Relaxed structures: TaTi3Si2Ge2

One point defect at a time was put into TaTi3Si2Ge2: Si vacancy (site 2 of 2); Ta-on-Ge antisite (site 1 of 2). The perfect cell has 32 atoms. Its lattice was held, and the atoms relaxed.

TaTi3Si2Ge2 (Pmm2), relaxed in r2SCAN:
{"group": "Pmm2", "cell": {"a": 3.633, "b": 4.551, "c": 7.493}, "sites": [["Ge", "1b", 0, 0.5, 0.2457], ["Ge", "1c", 0.5, 0, 0.2497], ["Si", "1b", 0, 0.5, 0.7549], ["Si", "1c", 0.5, 0, 0.7503], ["Ta", "1d", 0.5, 0.5, 0.5097], ["Ti", "1a", 0, 0, 0.5069], ["Ti", "1a", 0, 0, 0.9926], ["Ti", "1d", 0.5, 0.5, 0.99]]}

TaTi3Si2Ge2 (Pmm2), relaxed in PBEsol:
{"group": "Pmm2", "cell": {"a": 3.606, "b": 4.496, "c": 7.485}, "sites": [["Ge", "1b", 0, 0.5, 0.2451], ["Ge", "1c", 0.5, 0, 0.2494], ["Si", "1b", 0, 0.5, 0.7556], ["Si", "1c", 0.5, 0, 0.7504], ["Ta", "1d", 0.5, 0.5, 0.5097], ["Ti", "1a", 0, 0, 0.5065], ["Ti", "1a", 0, 0, 0.9929], ["Ti", "1d", 0.5, 0.5, 0.9903]]}

A neutral Si vacancy (site 2 of 2) in TaTi3Si2Ge2 (Pmm2), 32-atom cell, relaxed in r2SCAN:
{"group": "Fmm2", "cell": {"a": 9.101, "b": 14.53, "c": 14.987}, "sites": [["Ge", "4a", 0, 0, 0.0267], ["Ge", "4a", 0, 0, 0.5252], ["Ge", "8c", 0, 0.2492, 0.5253], ["Ge", "16e", 0.2487, 0.1203, 0.5274], ["Si", "4a", 0, 0, 0.776], ["Si", "8c", 0, 0.2485, 0.2756], ["Si", "16e", 0.2288, 0.1303, 0.2733], ["Ta", "8b", 0.25, 0.25, 0.4003], ["Ta", "8d", 0.249, 0, 0.3889], ["Ti", "8b", 0.25, 0.25, 0.1499], ["Ti", "8c", 0, 0.1245, 0.3961], ["Ti", "8c", 0, 0.1248, 0.6561], ["Ti", "8c", 0, 0.1251, 0.8953], ["Ti", "8c", 0, 0.127, 0.1535], ["Ti", "8d", 0.2498, 0, 0.162]]}

A neutral Si vacancy (site 2 of 2) in TaTi3Si2Ge2 (Pmm2), 32-atom cell, relaxed in PBEsol:
{"group": "Fmm2", "cell": {"a": 8.991, "b": 14.423, "c": 14.97}, "sites": [["Ge", "4a", 0, 0, 0.0289], ["Ge", "4a", 0, 0, 0.5231], ["Ge", "8c", 0, 0.2492, 0.5253], ["Ge", "16e", 0.2498, 0.1198, 0.5279], ["Si", "4a", 0, 0, 0.7755], ["Si", "8c", 0, 0.2487, 0.7755], ["Si", "16e", 0.2427, 0.1309, 0.2731], ["Ta", "8b", 0.25, 0.25, 0.4017], ["Ta", "8d", 0.2481, 0, 0.3893], ["Ti", "8b", 0.25, 0.25, 0.1486], ["Ti", "8c", 0, 0.1239, 0.8967], ["Ti", "8c", 0, 0.1241, 0.6547], ["Ti", "8c", 0, 0.1244, 0.3922], ["Ti", "8c", 0, 0.1266, 0.1571], ["Ti", "8d", 0.2483, 0, 0.1618]]}

A neutral Ta-on-Ge antisite (site 1 of 2) in TaTi3Si2Ge2 (Pmm2), 32-atom cell, relaxed in r2SCAN:
{"group": "Fmm2", "cell": {"a": 9.101, "b": 14.53, "c": 14.987}, "sites": [["Ge", "4a", 0, 0, 0.1518], ["Ge", "8c", 0, 0.2445, 0.6523], ["Ge", "16e", 0.2309, 0.124, 0.6511], ["Si", "4a", 0, 0, 0.3908], ["Si", "4a", 0, 0, 0.9033], ["Si", "8c", 0, 0.2483, 0.3986], ["Si", "16e", 0.247, 0.1255, 0.4002], ["Ta", "4a", 0, 0, 0.6538], ["Ta", "8c", 0, 0.1227, 0.5148], ["Ta", "8c", 0, 0.1273, 0.024], ["Ti", "8b", 0.25, 0.25, 0.0218], ["Ti", "8b", 0.25, 0.25, 0.2795], ["Ti", "8c", 0, 0.1265, 0.7882], ["Ti", "8c", 0, 0.1268, 0.2743], ["Ti", "8d", 0.247, 0, 0.0201], ["Ti", "8d", 0.2492, 0, 0.2801]]}

A neutral Ta-on-Ge antisite (site 1 of 2) in TaTi3Si2Ge2 (Pmm2), 32-atom cell, relaxed in PBEsol:
{"group": "Fmm2", "cell": {"a": 8.991, "b": 14.423, "c": 14.97}, "sites": [["Ge", "4a", 0, 0, 0.1529], ["Ge", "8c", 0, 0.2454, 0.6525], ["Ge", "16e", 0.2349, 0.1235, 0.651], ["Si", "4a", 0, 0, 0.3914], ["Si", "4a", 0, 0, 0.9022], ["Si", "8c", 0, 0.2494, 0.3983], ["Si", "16e", 0.2493, 0.1261, 0.9003], ["Ta", "4a", 0, 0, 0.6534], ["Ta", "8c", 0, 0.1233, 0.5152], ["Ta", "8c", 0, 0.1268, 0.0245], ["Ti", "8b", 0.25, 0.25, 0.0224], ["Ti", "8b", 0.25, 0.25, 0.279], ["Ti", "8c", 0, 0.1261, 0.7862], ["Ti", "8c", 0, 0.1272, 0.2751], ["Ti", "8d", 0.2482, 0, 0.0196], ["Ti", "8d", 0.2495, 0, 0.2806]]}
